Tetragonal CaAg2GaGe from first principles

CaAg2GaGe was built from SrAg2GaGe (I4mm) by replacing Sr by Ca.

How was it computed?
PBEsol: plane-wave DFT (our DFT code), gave the structure
HSE06: hybrid DFT (our DFT code), relaxed for itself
MACE-MPA-0: machine-learned potential, relaxed for itself
r2SCAN: meta-GGA DFT (our DFT code), relaxed for itself

Computing times, on virtual CPUs of a shared AMD EPYC server
Method | k-points | One run
PBEsol (our DFT code) | 9×9×9 | 50 s on 1 CPU
r2SCAN+SOC (VASP) | 9×9×9 | not given
r2SCAN (our DFT code) | 9×9×9 | 36 s on 1 CPU
MS0 (VASP) | 9×9×9 | not given
HSE06 (our DFT code) | 7×7×7 | 55 s on 4 CPUs
MACE-MPA-0 | n/a | under 1 s on 1 CPU
One run is the wall time to compute the 5-atom cell from scratch, at fixed geometry with those k-points, plus any analysis of its bands, orbitals and charges, which differs between methods.

HSE06 tends to make a metal's bands too wide and its moments too large, so a GGA is often nearer to measurement. The density of states is a broadened average over interpolated bands, and can be 20% or more from the value at the Fermi level itself.

What does the calculation predict?
Property | PBEsol | HSE06 | MACE-MPA-0 | r2SCAN
Formation energy (eV/atom) | −0.341 | −0.288 | −0.316 | −0.322
Volume per atom (Å³) | 19.90 | 20.83 | 21.15 | 20.40
Bulk modulus (GPa) | 74 | 65 | 55 | 71
Density of states at E_F (states/eV per atom) | 0.43 | 0.34 | n/a | 0.41
Shear modulus (GPa) | 24 | 25 | 19 | 24
Debye temperature from elasticity (K) | 233 | 242 | 213 | 237
Highest phonon at Γ (cm⁻¹) | 236 | 231 | 196 | 232

It has no band gap in PBEsol. It has none in HSE06 either.

What is known of its stability?
At 0 K, PBEsol finds no imaginary vibration at the zone centre.

Where are the atoms?
The crystal is tetragonal (I4mm). Its primitive cell in extended XYZ format, in Å:
5
Lattice="0 -4.3414 0 -4.3414 0 0 2.1707 -2.1707 -5.2787" pbc="T T T"
Ga -2.171 -2.171 -1.243
Ge 0 -4.341 -4.099
Ca -2.171 -2.171 -5.274
Ag -2.171 -4.341 -2.668
Ag 0 -2.171 -2.668